Relaxed structures: KCuMnS2

In KCuMnS2, every Cu atom was replaced by Li, Ag or Au. Each began in the structure of KCuMnS2, and the atoms and the lattice relaxed within its symmetry.

KLiMnS2 (I-4m2), spin-polarized, not the ground state, relaxed in PBEsol (VASP):
{"group": "I-4m2", "cell": {"a": 3.998, "c": 13.001}, "sites": [["K", "2a", 0, 0, 0], ["Li", "2d", 0, 0.5, 0.75], ["Mn", "2c", 0, 0.5, 0.25], ["S", "4e", 0, 0, 0.3524]]}
